Al2Re (P-3m1)

This crystal was modelled from W2Mo (P-3m1; itself made from W by substitution) by replacing W by Al, then replacing Mo by Re.

Structure relaxed by PBEsol in the program VASP. Relaxed separately: the machine-learned potential SevenNet-l3i5.

Computing times, on virtual CPUs of a shared server
Method | k-points | Work | Runs | Total CPU time
PBEsol (VASP) | 10×10×14 | 6 cells of 3 atoms, relaxed, some with phonons and elastic constants | 92 | 2.6 h
r2SCAN (VASP) | 10×10×14 | 6 cells of 3 atoms, fixed geometry | 15 | 43 min
SevenNet-l3i5 | n/a | 6 cells of 3 atoms, relaxed, some with phonons and elastic constants | 82 | 2.3 min
This crystal was computed as one of a series. A total includes any relaxation, mostly from another method's geometry, and further runs for band edges, spin states, other properties or references, whose cells and meshes can differ.

A machine-learned potential finds that this structure, once disturbed, distorts and gains at least 166 meV per atom. The Fermi velocity is from interpolated bands, which at times puts it 10 to 20% too low. The density of states is a broadened average over interpolated bands, and can be 20% or more from the value at the Fermi level itself.

Formation energy (eV/atom): PBEsol gives −0.123, SevenNet-l3i5 gives −0.292
Volume per atom (Å³): PBEsol gives 14.28, SevenNet-l3i5 gives 14.08
Density of states at E_F (states/eV per atom): PBEsol gives 0.24
Highest phonon at Γ (cm⁻¹): PBEsol gives 388, SevenNet-l3i5 gives 377
Mean Fermi velocity (10⁵ m/s): PBEsol gives 8.0

It has no band gap in PBEsol, and the states at the Fermi level are mainly Re d.

At 0 K, PBEsol finds almost no stiffness against one strain, though PBEsol in the program Quantum ESPRESSO finds no imaginary vibration at the zone centre.

The crystal is trigonal (P-3m1). Its primitive cell in JSON:
{"lattice_angstrom": [[-2.153, -3.7291, 0.0], [4.3059, 0.0, 0.0], [0.0, 0.0, 2.6687]], "species": ["Re", "Al", "Al"], "fractional": [[0.0, 0.0, 0.0], [0.6667, 0.3333, 0.6571], [0.3333, 0.6667, 0.3429]]}